Monoclinic K2Li2RhO4 from first principles

The starting structure is a calculated one from the Alexandria database (agm004557685).

Our DFT code relaxed the cell in r2SCAN, with our DFT code's soft PAW datasets, plane waves to 500 eV, Gaussian smearing of 0.02 eV. A copy was also relaxed with PBEsol (our DFT code), the machine-learned potential MACE-MPA-0 and the hybrid HSE06 (our DFT code).

Computing times, on virtual CPUs of a shared AMD EPYC server
Method | k-points | One run
r2SCAN (our DFT code) | 7×4×7 | 75 s on 1 CPU
r2SCAN (VASP) | 7×4×7 | not given
PBEsol (our DFT code) | 7×4×7 | 48 s on 1 CPU
SCAN (VASP) | 7×4×7 | not given
MS1 (VASP) | 7×4×7 | not given
HSE06 (our DFT code) | 4×2×4 | 68 s on 1 CPU
MACE-MPA-0 | n/a | under 1 s on 1 CPU
PBEsol+DMFT (w2dynamics) | 12×6×12 | not given
One run is the wall time to compute the 9-atom cell from scratch, at fixed geometry with those k-points, plus any analysis of its bands, orbitals and charges, which differs between methods. Semilocal runs correct the energies, forces and stresses of HSE06 (our DFT code) for a coarse k-mesh, and a single run's time leaves them out. DMFT's k-points and times are for primitive cells, which can have fewer atoms, and one run covers its bands and all the iterations of its loop.

Bulk K2Li2RhO4 was computed with parallel spins. At its relaxed geometry under PBEsol, the lower of two antiparallel starts ends within 15 meV per magnetic atom, so the true order is left open.

Formation energy (eV/atom): r2SCAN gives −1.538, PBEsol gives −1.421, MACE-MPA-0 gives −1.476, HSE06 gives −1.394
Bulk modulus (GPa): PBEsol gives 79, MACE-MPA-0 gives 61
Shear modulus (GPa): PBEsol gives 42, MACE-MPA-0 gives 33

The hybrid PBE0 in our DFT code has no result, as its electronic state failed the program's own checks.

At 0 K, PBEsol finds no imaginary vibration at the zone centre.

{"space_group": "C2/m (No. 12)", "abc_angstrom": [11.658, 3.232, 5.962], "angles": [90, 108.66, 90], "sites": [["Li", "4i", 0.3224, 0, 0.0037], ["O", "4i", 0.1847, 0, 0.1443], ["O", "4i", 0.4856, 0, 0.2031], ["K", "4i", 0.1362, 0, 0.553], ["Rh", "2a", 0, 0, 0]]}